Relaxed structures: BaCu4As2

In BaCu4As2, every Cu atom was replaced by Li or Ag. Each began in the structure of BaCu4As2, and the atoms and the lattice relaxed within its symmetry.

BaCu4As2 (R-3m), relaxed in LDA (VASP):
{"group": "R-3m", "cell": {"a": 4.108, "c": 24.242}, "sites": [["As", "6c", 0, 0, 0.2433], ["Ba", "3a", 0, 0, 0], ["Cu", "6c", 0, 0, 0.144], ["Cu", "6c", 0, 0, 0.4445]]}

BaCu4As2 (R-3m), relaxed in OFR2 (VASP):
{"group": "R-3m", "cell": {"a": 4.158, "c": 24.47}, "sites": [["As", "6c", 0, 0, 0.2436], ["Ba", "3a", 0, 0, 0], ["Cu", "6c", 0, 0, 0.1445], ["Cu", "6c", 0, 0, 0.4438]]}

BaCu4As2 (R-3m), relaxed in AM05 (SIESTA):
{"group": "R-3m", "cell": {"a": 4.176, "c": 24.349}, "sites": [["As", "6c", 0, 0, 0.2445], ["Ba", "3a", 0, 0, 0], ["Cu", "6c", 0, 0, 0.1442], ["Cu", "6c", 0, 0, 0.4458]]}

BaLi4As2 (R-3m), relaxed in LDA (VASP):
{"group": "R-3m", "cell": {"a": 4.38, "c": 24.449}, "sites": [["As", "6c", 0, 0, 0.2432], ["Ba", "3a", 0, 0, 0], ["Li", "6c", 0, 0, 0.1381], ["Li", "6c", 0, 0, 0.4355]]}

BaLi4As2 (R-3m), relaxed in AM05 (SIESTA):
{"group": "R-3m", "cell": {"a": 4.477, "c": 24.801}, "sites": [["As", "6c", 0, 0, 0.244], ["Ba", "3a", 0, 0, 0], ["Li", "6c", 0, 0, 0.1388], ["Li", "6c", 0, 0, 0.4366]]}

BaAg4As2 (R-3m), relaxed in PBEsol (our DFT code):
{"group": "R-3m", "cell": {"a": 4.545, "c": 24.851}, "sites": [["Ag", "6c", 0, 0, 0.1454], ["Ag", "6c", 0, 0, 0.4348], ["As", "6c", 0, 0, 0.252], ["Ba", "3a", 0, 0, 0]]}

BaAg4As2 (R-3m), relaxed in LDA (VASP):
{"group": "R-3m", "cell": {"a": 4.495, "c": 24.603}, "sites": [["Ag", "6c", 0, 0, 0.1455], ["Ag", "6c", 0, 0, 0.4353], ["As", "6c", 0, 0, 0.2522], ["Ba", "3a", 0, 0, 0]]}

BaAg4As2 (R-3m), relaxed in OFR2 (VASP):
{"group": "R-3m", "cell": {"a": 4.562, "c": 24.998}, "sites": [["Ag", "6c", 0, 0, 0.1459], ["Ag", "6c", 0, 0, 0.4345], ["As", "6c", 0, 0, 0.2522], ["Ba", "3a", 0, 0, 0]]}

BaAg4As2 (R-3m), relaxed in HSE06 (our DFT code):
{"group": "R-3m", "cell": {"a": 4.629, "c": 25.29}, "sites": [["Ag", "6c", 0, 0, 0.1451], ["Ag", "6c", 0, 0, 0.4331], ["As", "6c", 0, 0, 0.2513], ["Ba", "3a", 0, 0, 0]]}

BaAg4As2 (R-3m), relaxed in AM05 (SIESTA):
{"group": "R-3m", "cell": {"a": 4.588, "c": 24.777}, "sites": [["Ag", "6c", 0, 0, 0.1453], ["Ag", "6c", 0, 0, 0.4368], ["As", "6c", 0, 0, 0.2527], ["Ba", "3a", 0, 0, 0]]}
